Monoclinic KHfO3 from first principles

The starting structure is a calculated one from the Alexandria database (agm003128298).

r2SCAN: meta-GGA DFT (VASP), gave the structure
HSE06: hybrid DFT (VASP), at the r2SCAN geometry
PBEsol: plane-wave DFT (GPAW), relaxed for itself
SevenNet-l3i5: machine-learned potential, relaxed for itself

Computing times, on virtual CPUs of a shared AMD EPYC server
Method | k-points | One run
r2SCAN (VASP) | 3×3×4 | not given
r2SCAN (GPAW) | 3×3×4 | 9.4 min on 8 CPUs
PBEsol (GPAW) | 3×3×4 | 4.6 min on 8 CPUs
LAK (VASP) | 3×3×4 | not given
rMS-RPBEl (VASP) | 3×3×4 | not given
HSE12s (VASP) | 2×2×2 | not given
HSE06 (VASP) | 2×2×3 | not given
SevenNet-l3i5 | n/a | 1.5 s on 1 CPU
One run is the wall time to compute the 20-atom cell from scratch, at fixed geometry with those k-points, plus any analysis of its bands, orbitals and charges, which differs between methods. Semilocal runs correct the energies, forces and stresses of HSE06 (VASP) for a coarse k-mesh, and a single run's time leaves them out.

The HSE06 k-mesh is coarse, which can put its gap about 0.05 eV off.

data_KHfO3
_symmetry_space_group_name_H-M 'C2/c'
_symmetry_Int_Tables_number 15
_cell_length_a 10.287
_cell_length_b 11.475
_cell_length_c 5.515
_cell_angle_alpha 90
_cell_angle_beta 92.68
_cell_angle_gamma 90
loop_
_atom_site_label
_atom_site_fract_x
_atom_site_fract_y
_atom_site_fract_z
O1 0.0638 0.1245 0.3268
O2 0.1034 0.4278 0.4279
O3 0.3945 0.1891 0.0521
K1 0.3283 0.4051 0.1384
Hf1 0 0.5782 0.25
Hf2 0 0.2937 0.25

K has 8 O at 2.62 to 3.18 Å; Hf has 6 O at 1.97 to 2.23 Å.

At 0 K, SevenNet-l3i5 finds no imaginary vibration in a supercell of 40 atoms.

Band gap (eV): r2SCAN gives 4.06, HSE06 gives 5.52, PBEsol gives 3.50
Formation energy (eV/atom): r2SCAN gives −2.802, PBEsol gives −2.537, SevenNet-l3i5 gives −2.572
Volume per atom (Å³): r2SCAN gives 16.26, PBEsol gives 16.33, SevenNet-l3i5 gives 17.23
Bulk modulus (GPa): SevenNet-l3i5 gives 40
Harmonic-mean electron mass (m_e): PBEsol gives 1.734

In r2SCAN the gap is direct; the valence edge is mainly O p; the conduction edge is mainly O p. rMS-RPBEl in the program VASP disagrees on the harmonic-mean electron mass, giving 3.011 m_e.